Y2ScTiO6 (I4/m)

This crystal was modelled from LaAlO3 (I4/mcm) by replacing Al by Ti, then replacing 50% of the Ti by Sc in an ordered pattern, then replacing La by Y.

Method
The geometry is from PBE (420 eV cutoff) under symmetry constraints. Values from the machine-learned potential MACE-MPA-0 follow a separate relaxation.

Computing times, on virtual CPUs of a shared Intel Xeon (Granite Rapids) server
Method | k-points | One run
PBE | 7×7×7 | 1.7 min on 2 CPUs
r2SCAN | 7×7×7 | 2.2 min on 2 CPUs
HSE06+D3(BJ)-ATM | 4×4×4 | 4.7 min on 2 CPUs
MACE-MPA-0 | n/a | under 1 s on 1 CPU
One run is the wall time to compute the 10-atom cell from scratch, at fixed geometry with those k-points, plus any analysis of its bands, orbitals and charges, which differs between methods.

A machine-learned potential finds that this structure, once disturbed, distorts and gains at least 151 meV per atom. The density of states is a broadened average over interpolated bands, and can be 20% or more from the value at the Fermi level itself. Bulk Y2ScTiO6 was computed with parallel spins. At its relaxed geometry under PBE, the lower of two antiparallel starts ends within 15 meV per magnetic atom, so the true order is left open.

Structure
data_Y2ScTiO6
_symmetry_space_group_name_H-M 'I4/m'
_symmetry_Int_Tables_number 87
_cell_length_a 5.499
_cell_length_b 5.499
_cell_length_c 7.958
_cell_angle_alpha 90
_cell_angle_beta 90
_cell_angle_gamma 90
loop_
_atom_site_label
_atom_site_fract_x
_atom_site_fract_y
_atom_site_fract_z
O1 0.1747 0.3367 0
O2 0 0 0.2537
Sc1 0 0 0
Ti1 0 0 0.5
Y1 0 0.5 0.25

Properties
Method | Formation energy (eV/atom) | Spin moment per atom (μB) | Volume per atom (Å³) | Density of states at E_F (states/eV per atom)
PBE | −3.194 | 0.08 | 12.03 | 0.44
MACE-MPA-0 | −3.387 | n/a | 12.08 | n/a

It has no band gap in PBE, and the states at the Fermi level are mainly Ti d and Y d.

Stability
At 0 K, MACE-MPA-0 finds it unstable, with imaginary vibration at the zone centre (down to 193i cm⁻¹).